Trigonal TaGaSi from first principles

This crystal was derived from NbGeSi (P3212; itself made from NbGe2 by substitution) by replacing Nb by Ta, then replacing Ge by Ga.

Method
Structure relaxed by PBEsol in the program VASP. Relaxed separately: the machine-learned potential PET-OMat-S.

Computing times, on virtual CPUs of a shared server
Method | k-points | One run
PBEsol (VASP) | 7×7×5 | 4.2 min on 1 CPU
r2SCAN (VASP) | 7×7×5 | 4.5 min on 4 CPUs
PET-OMat-S | n/a | under 1 s on 1 CPU
One run is the wall time to compute the 9-atom cell from scratch, at fixed geometry with those k-points, plus any analysis of its bands, orbitals and charges, which differs between methods.

The density of states is a broadened average over interpolated bands, and can be 20% or more from the value at the Fermi level itself.

Properties
Formation energy (eV/atom): PBEsol gives −0.346, PET-OMat-S gives −0.264
Volume per atom (Å³): PBEsol gives 15.24, PET-OMat-S gives 15.74
Bulk modulus (GPa): PET-OMat-S gives 148
Density of states at E_F (states/eV per atom): PBEsol gives 0.39

It has no band gap in PBEsol, and the states at the Fermi level are mainly Ta d.

Stability
At 0 K, PET-OMat-S finds no imaginary vibration in a supercell of 72 atoms.

Structure
The crystal is trigonal (P3212). Its primitive cell in fractional coordinates:
a, b, c = 4.863, 4.863, 6.698 Å; α, β, γ = 90°, 90°, 120°
Si 0.8443 0.6886 0.3333
Si 0.8443 0.1557 0.6667
Si 0.3114 0.1557 0
Ga 0.1732 0.8268 0.6667
Ga 0.6536 0.8268 0
Ga 0.1732 0.3464 0.3333
Ta 0.9702 0.4851 0
Ta 0.5149 0.4851 0.6667
Ta 0.5149 0.0298 0.3333